Relaxed structures: AuCu2Sn3

Films of AuCu2Sn3 with (11-20) faces were cut to different thicknesses. Each has the bulk's composition, and bare surfaces. Indices refer to the conventional cell of the ordered crystal (R-3). On the hexagonal axes of the simpler crystal in which Cu and Au aren't told apart, (11-20) is of the type {10-10}. The in-plane lattice was held at the bulk's, and all atoms relaxed.

AuCu2Sn3 (R-3), relaxed in PBEsol:
{"group": "R-3", "cell": {"a": 7.271, "c": 15.484}, "sites": [["Au", "6c", 0, 0, 0.1677], ["Cu", "3a", 0, 0, 0], ["Cu", "3b", 0, 0, 0.5], ["Cu", "6c", 0, 0, 0.3367], ["Sn", "18f", 0.0008, 0.3251, 0.588]]}

The (11-20) surface of AuCu2Sn3 (R-3), 3.6 Å film, relaxed in r2SCAN:
12
Lattice="6.6948 0.0071 0 -1.2911 9.8258 0 0 0 15.5489" pbc="T T F"
Sn 0.509 5.803 6.623
Sn 4.394 9.082 6.918
Sn 3.068 2.457 7.008
Cu 0.087 8.224 7.597
Au 4.81 6.484 7.721
Cu 3.347 0.004 7.774
Au 0.594 3.349 7.828
Cu 2.702 4.916 7.774
Cu 5.317 1.609 7.952
Sn 2.335 7.376 8.541
Sn 1.009 0.751 8.63
Sn 4.895 4.03 8.926

The (11-20) surface of AuCu2Sn3 (R-3), 3.6 Å film, relaxed in PBEsol:
12
Lattice="6.6531 0 0 -1.2934 9.7703 0 0 0 15.5489" pbc="T T F"
Sn 0.491 5.756 6.637
Sn 4.355 9.031 6.909
Sn 3.053 2.438 6.995
Cu 0.08 8.179 7.582
Au 4.763 6.454 7.713
Cu 3.327 0 7.774
Au 0.597 3.316 7.836
Cu 2.68 4.885 7.774
Cu 5.28 1.592 7.966
Sn 1.004 0.739 8.639
Sn 2.306 7.332 8.554
Sn 4.869 4.014 8.912

The (11-20) surface of AuCu2Sn3 (R-3), 7.3 Å film, relaxed in r2SCAN:
24
Lattice="6.6948 0.0071 0 -1.2911 9.8258 0 0 0 19.1844" pbc="T T F"
Sn 0.473 5.863 6.721
Sn 4.386 9.092 6.832
Sn 3.058 2.458 6.859
Au 0.621 3.318 7.778
Au 4.716 6.552 7.801
Cu 0.035 8.233 7.818
Cu 3.368 0.028 7.911
Cu 5.304 1.616 7.874
Cu 2.661 4.906 7.9
Sn 0.991 0.772 8.776
Sn 2.282 7.387 8.809
Sn 4.941 4.053 8.892
Sn 4.455 0.87 10.293
Sn 1.711 4.144 10.409
Sn -0.871 7.356 10.376
Cu 0.041 0.01 11.285
Cu 4.092 3.307 11.311
Cu 6.029 4.896 11.274
Au 2.081 1.598 11.406
Cu 1.376 6.509 11.367
Au 3.39 8.197 11.383
Sn 6.339 2.465 12.325
Sn 3.719 5.657 12.352
Sn 0.938 8.879 12.464

The (11-20) surface of AuCu2Sn3 (R-3), 7.3 Å film, relaxed in PBEsol:
24
Lattice="6.6531 0 0 -1.2934 9.7703 0 0 0 19.1844" pbc="T T F"
Sn 0.471 5.821 6.731
Sn 4.351 9.029 6.835
Sn 3.048 2.43 6.868
Au 0.618 3.277 7.765
Au 4.677 6.503 7.77
Cu 0.044 8.189 7.806
Cu 3.342 0.009 7.903
Cu 5.283 1.596 7.871
Cu 2.655 4.872 7.873
Sn 0.989 0.757 8.835
Sn 4.922 4.03 8.918
Sn 2.272 7.334 8.863
Sn 4.41 0.855 10.267
Sn 1.691 4.128 10.349
Sn -0.885 7.322 10.322
Cu 0.025 0.013 11.312
Cu 4.05 3.289 11.313
Cu 5.991 4.877 11.281
Au 2.062 1.608 11.419
Cu 1.343 6.466 11.378
Au 3.362 8.152 11.414
Sn 6.285 2.455 12.316
Sn 3.689 5.626 12.35
Sn 0.915 8.834 12.454

The (11-20) surface of AuCu2Sn3 (R-3), 10.9 Å film, relaxed in r2SCAN:
36
Lattice="6.6948 0.0071 0 -1.2911 9.8258 0 0 0 22.82" pbc="T T F"
Sn 0.617 5.648 6.672
Sn 3.214 2.258 6.817
Sn 4.526 8.886 6.758
Au 0.766 3.121 7.825
Au 4.867 6.368 7.811
Cu 0.179 8.052 7.834
Cu 5.453 1.418 7.881
Cu 2.817 4.73 7.872
Cu 2.195 9.67 7.921
Sn 2.423 7.203 8.827
Sn 1.1 0.57 8.852
Sn 5.071 3.87 8.946
Sn 4.405 0.875 10.224
Sn 1.695 4.192 10.283
Sn -0.873 7.38 10.278
Cu 0 0 11.41
Au 2.017 1.666 11.423
Cu 4.071 3.317 11.382
Cu -0.646 4.913 11.41
Cu 1.333 6.516 11.438
Au 3.387 8.167 11.397
Sn 6.277 2.453 12.542
Sn 3.709 5.641 12.537
Sn 0.998 8.958 12.596
Sn 0.332 5.962 13.874
Sn 2.98 2.63 13.993
Sn 4.304 9.263 13.968
Cu 3.209 0.163 14.899
Cu 2.586 5.102 14.948
Cu -0.049 8.415 14.939
Cu 5.224 1.781 14.986
Au 0.537 3.465 15.009
Au 4.638 6.711 14.995
Sn 2.189 7.575 16.003
Sn 0.878 0.947 16.062
Sn 4.786 4.185 16.148

The (11-20) surface of AuCu2Sn3 (R-3), 10.9 Å film, relaxed in PBEsol:
36
Lattice="6.6531 0 0 -1.2934 9.7703 0 0 0 22.82" pbc="T T F"
Sn 0.509 5.795 6.688
Sn 3.081 2.412 6.83
Sn 4.373 8.993 6.79
Au 0.643 3.257 7.797
Au 4.72 6.467 7.791
Cu 0.069 8.168 7.836
Cu 5.312 1.572 7.87
Cu 2.695 4.856 7.865
Cu 2.059 9.76 7.905
Sn 0.993 0.726 8.883
Sn 2.301 7.313 8.876
Sn 4.939 3.999 8.992
Sn 4.392 0.864 10.211
Sn 1.689 4.16 10.264
Sn -0.877 7.328 10.26
Cu 0 0 11.41
Au 2.001 1.649 11.412
Cu 4.039 3.289 11.402
Cu -0.647 4.885 11.41
Cu 1.321 6.481 11.418
Au 3.358 8.121 11.408
Sn 6.237 2.442 12.56
Sn 3.671 5.61 12.556
Sn 0.968 8.906 12.609
Sn 0.421 5.771 13.828
Sn 3.058 2.458 13.944
Sn 4.367 9.044 13.937
Cu 3.3 0.01 14.915
Cu 0.047 8.198 14.95
Cu 5.29 1.602 14.984
Au 0.64 3.303 15.029
Cu 2.665 4.915 14.955
Au 4.717 6.514 15.023
Sn 0.987 0.777 16.03
Sn 2.278 7.359 15.99
Sn 4.851 3.976 16.132
